Computed properties of ZrHfH2 (Pmm2)

ZrHfH2 was modelled from ZrTiH2 (Pmm2; itself made from TiH by substitution) by replacing Ti by Hf.

PBE: plane-wave DFT (VASP), gave the structure
PET-OMat-S: machine-learned potential, relaxed for itself

Computing times, on virtual CPUs of a shared server
Method | k-points | One run
PBE (VASP) | 10×10×2 | 3.9 min on 2 CPUs
TPSS (VASP) | 10×10×2 | 13 min on 4 CPUs
PET-OMat-S | n/a | under 1 s on 1 CPU
One run is the wall time to compute the 12-atom cell from scratch, at fixed geometry with those k-points, plus any analysis of its bands, orbitals and charges, which differs between methods.

The density of states is a broadened average over interpolated bands, and can be 20% or more from the value at the Fermi level itself.

The crystal is orthorhombic (Pmm2). Its primitive cell in extended XYZ format, in Å:
12
Lattice="3.2088 0 0 0 3.2177 0 0 0 14.8552" pbc="T T T"
H 0 0 1.227
H 0 0 3.648
H 0 0 6.178
H 0 0 8.716
H 0 0 11.13
H 0 0 13.667
Hf 1.604 0 2.436
Hf 0 1.609 0.026
Hf 0 1.609 9.917
Zr 1.604 0 7.456
Zr 0 1.609 4.907
Zr 1.604 0 12.395

Method | Formation energy (eV/atom) | Volume per atom (Å³) | Bulk modulus (GPa) | Density of states within 0.4 eV of E_F (states/eV per atom)
PBE | −0.410 | 12.78 | n/a | 0.52
PET-OMat-S | −0.416 | 12.79 | 117 | n/a

It has no band gap in PBE, and the states at the Fermi level are mainly Zr d and Hf d.

At 0 K, PET-OMat-S finds no imaginary vibration in a supercell of 48 atoms.